Relaxed structures: MoN

In MoN, every N atom was replaced by C, P or As. Each began in the structure of MoN, and the atoms and the lattice relaxed within its symmetry.

MoAs (P63/mmc), unstable to distortion according to a learned potential, relaxed in PBE (Quantum ESPRESSO):
{"group": "P6_3/mmc", "cell": {"a": 3.347, "c": 6.758}, "sites": [["As", "2c", "1/3", "2/3", 0.25], ["Mo", "2a", 0, 0, 0]]}
